Hexagonal Mg3AlN3 from first principles

Mg3AlN3 was built from Mg3BN3 (P63/mmc) by replacing B by Al.

We optimised the atoms and lattice with plane-wave PBEsol in VASP, keeping the symmetry. For comparison we relaxed it with the machine-learned potential PET-OMat-S and r2SCAN (VASP).

Computing times, on virtual CPUs of a shared AMD EPYC server
Method | k-points | One run
PBEsol (VASP) | 8×8×2 | 1.8 min on 1 CPU
r2SCAN (VASP) | 8×8×2 | 3.3 min on 1 CPU
PET-OMat-S | n/a | under 1 s on 1 CPU
One run is the wall time to compute the 14-atom cell from scratch, at fixed geometry with those k-points, plus any analysis of its bands, orbitals and charges, which differs between methods.

A machine-learned potential finds that this structure, once disturbed, distorts and gains at least 119 meV per atom.

data_Mg3AlN3
_symmetry_space_group_name_H-M 'P63/mmc'
_symmetry_Int_Tables_number 194
_cell_length_a 3.552
_cell_length_b 3.552
_cell_length_c 17.563
_cell_angle_alpha 90
_cell_angle_beta 90
_cell_angle_gamma 120
loop_
_atom_site_label
_atom_site_fract_x
_atom_site_fract_y
_atom_site_fract_z
Al1 0 0 0
N1 0.3333 0.6667 0.25
N2 0 0 0.0996
Mg1 0 0 0.25
Mg2 0.3333 0.6667 0.1334

Formation energy (eV/atom): PBEsol gives −0.667, PET-OMat-S gives −0.643, r2SCAN gives −0.784
Volume per atom (Å³): PBEsol gives 13.71, PET-OMat-S gives 14.08, r2SCAN gives 13.68
Bulk modulus (GPa): PBEsol gives 98
Shear modulus (GPa): PBEsol gives 16
Highest TO phonon at Γ (cm⁻¹): PBEsol gives 982, PET-OMat-S gives 962, r2SCAN gives 1020

It has no band gap in PBEsol. The hybrid r2SCANh in the program VASP has no result, as it failed a test of convergence. The hybrid HSE06 in the program VASP has no result, as it failed a test of convergence.

At 0 K, PBEsol finds no imaginary vibration at the zone centre, though r2SCAN finds a vibration that is very soft or unstable.